Relaxed structures: Sr2Ir3AgSn4

One point defect at a time was put into Sr2Ir3AgSn4: Ag-on-Sn antisite (site 1 of 3); Sn vacancy (site 2 of 3); Ir-on-Sn antisite (site 2 of 3). The perfect cell has 30 atoms. Its lattice was held, and the atoms relaxed.

Sr2Ir3AgSn4 (P-4m2), relaxed in r2SCAN:
{"group": "P-4m2", "cell": {"a": 4.598, "c": 10.86}, "sites": [["Ag", "1b", 0.5, 0.5, 0], ["Ir", "1a", 0, 0, 0], ["Ir", "2g", 0, 0.5, 0.3735], ["Sn", "1c", 0.5, 0.5, 0.5], ["Sn", "1d", 0, 0, 0.5], ["Sn", "2g", 0, 0.5, 0.1322], ["Sr", "2g", 0, 0.5, 0.749]]}

Sr2Ir3AgSn4 (P-4m2), relaxed in PBEsol:
{"group": "P-4m2", "cell": {"a": 4.549, "c": 10.878}, "sites": [["Ag", "1b", 0.5, 0.5, 0], ["Ir", "1a", 0, 0, 0], ["Ir", "2g", 0, 0.5, 0.3724], ["Sn", "1c", 0.5, 0.5, 0.5], ["Sn", "1d", 0, 0, 0.5], ["Sn", "2g", 0, 0.5, 0.1327], ["Sr", "2g", 0, 0.5, 0.7485]]}

A neutral Ag-on-Sn antisite (site 1 of 3) in Sr2Ir3AgSn4 (P-4m2), 30-atom cell, relaxed in r2SCAN:
{"group": "C222", "cell": {"a": 6.503, "b": 19.51, "c": 10.86}, "sites": [["Ag", "2b", 0, 0.5, 0], ["Ag", "2c", 0, 0.5, 0.5], ["Ag", "4g", 0, 0.1688, 0], ["Ir", "2a", 0, 0, 0], ["Ir", "4g", 0, 0.3323, 0], ["Ir", "4k", 0.25, 0.25, 0.377], ["Ir", "8l", 0.2418, 0.0845, 0.6294], ["Sn", "2d", 0, 0, 0.5], ["Sn", "4h", 0, 0.1669, 0.5], ["Sn", "4h", 0, 0.3373, 0.5], ["Sn", "4k", 0.25, 0.25, 0.1356], ["Sn", "8l", 0.2499, 0.0841, 0.8699], ["Sr", "4k", 0.25, 0.25, 0.7468], ["Sr", "8l", 0.2498, 0.0821, 0.252]]}

A neutral Ag-on-Sn antisite (site 1 of 3) in Sr2Ir3AgSn4 (P-4m2), 30-atom cell, relaxed in PBEsol:
{"group": "C222", "cell": {"a": 6.433, "b": 19.299, "c": 10.878}, "sites": [["Ag", "2b", 0, 0.5, 0], ["Ag", "2c", 0, 0.5, 0.5], ["Ag", "4g", 0, 0.1699, 0], ["Ir", "2a", 0, 0, 0], ["Ir", "4g", 0, 0.3315, 0], ["Ir", "4k", 0.25, 0.25, 0.3776], ["Ir", "8l", 0.2428, 0.0837, 0.631], ["Sn", "2d", 0, 0, 0.5], ["Sn", "4h", 0, 0.1662, 0.5], ["Sn", "4h", 0, 0.3381, 0.5], ["Sn", "4k", 0.25, 0.25, 0.1378], ["Sn", "8l", 0.2497, 0.0847, 0.8702], ["Sr", "4k", 0.25, 0.25, 0.7449], ["Sr", "8l", 0.2499, 0.0817, 0.252]]}

A neutral Sn vacancy (site 2 of 3) in Sr2Ir3AgSn4 (P-4m2), 30-atom cell, relaxed in r2SCAN:
{"group": "C222", "cell": {"a": 6.503, "b": 19.51, "c": 10.86}, "sites": [["Ag", "2b", 0, 0.5, 0], ["Ag", "4g", 0, 0.1689, 0], ["Ir", "2a", 0, 0, 0], ["Ir", "4g", 0, 0.332, 0], ["Ir", "4k", 0.25, 0.25, 0.3781], ["Ir", "8l", 0.2391, 0.4153, 0.6297], ["Sn", "2c", 0, 0.5, 0.5], ["Sn", "4h", 0, 0.1602, 0.5], ["Sn", "4h", 0, 0.333, 0.5], ["Sn", "4k", 0.25, 0.25, 0.1366], ["Sn", "8l", 0.2495, 0.4157, 0.8699], ["Sr", "4k", 0.25, 0.25, 0.7458], ["Sr", "8l", 0.2451, 0.0804, 0.256]]}

A neutral Sn vacancy (site 2 of 3) in Sr2Ir3AgSn4 (P-4m2), 30-atom cell, relaxed in PBEsol:
{"group": "C222", "cell": {"a": 6.433, "b": 19.299, "c": 10.878}, "sites": [["Ag", "2b", 0, 0.5, 0], ["Ag", "4g", 0, 0.1698, 0], ["Ir", "2a", 0, 0, 0], ["Ir", "4g", 0, 0.3311, 0], ["Ir", "4k", 0.25, 0.25, 0.3787], ["Ir", "8l", 0.2409, 0.4165, 0.6312], ["Sn", "2c", 0, 0.5, 0.5], ["Sn", "4h", 0, 0.1595, 0.5], ["Sn", "4h", 0, 0.334, 0.5], ["Sn", "4k", 0.25, 0.25, 0.1387], ["Sn", "8l", 0.2493, 0.4151, 0.8701], ["Sr", "4k", 0.25, 0.25, 0.7438], ["Sr", "8l", 0.2454, 0.0802, 0.2554]]}

A neutral Ir-on-Sn antisite (site 2 of 3) in Sr2Ir3AgSn4 (P-4m2), 30-atom cell, relaxed in r2SCAN:
{"group": "C222", "cell": {"a": 6.503, "b": 19.51, "c": 10.86}, "sites": [["Ag", "2b", 0, 0.5, 0], ["Ag", "4g", 0, 0.1641, 0], ["Ir", "2a", 0, 0, 0], ["Ir", "2d", 0, 0, 0.5], ["Ir", "4g", 0, 0.3339, 0], ["Ir", "4k", 0.25, 0.25, 0.3747], ["Ir", "8l", 0.242, 0.0799, 0.6219], ["Sn", "2c", 0, 0.5, 0.5], ["Sn", "4h", 0, 0.1658, 0.5], ["Sn", "4h", 0, 0.3353, 0.5], ["Sn", "4k", 0.25, 0.25, 0.131], ["Sn", "8l", 0.2481, 0.4171, 0.864], ["Sr", "4k", 0.25, 0.25, 0.7478], ["Sr", "8l", 0.2472, 0.0822, 0.2535]]}

A neutral Ir-on-Sn antisite (site 2 of 3) in Sr2Ir3AgSn4 (P-4m2), 30-atom cell, relaxed in PBEsol:
{"group": "C222", "cell": {"a": 6.433, "b": 19.299, "c": 10.878}, "sites": [["Ag", "2b", 0, 0.5, 0], ["Ag", "4g", 0, 0.1646, 0], ["Ir", "2a", 0, 0, 0], ["Ir", "2d", 0, 0, 0.5], ["Ir", "4g", 0, 0.3337, 0], ["Ir", "4k", 0.25, 0.25, 0.374], ["Ir", "8l", 0.2418, 0.0798, 0.6234], ["Sn", "2c", 0, 0.5, 0.5], ["Sn", "4h", 0, 0.1655, 0.5], ["Sn", "4h", 0, 0.3354, 0.5], ["Sn", "4k", 0.25, 0.25, 0.132], ["Sn", "8l", 0.2482, 0.4169, 0.8639], ["Sr", "4k", 0.25, 0.25, 0.7469], ["Sr", "8l", 0.2473, 0.0821, 0.2536]]}
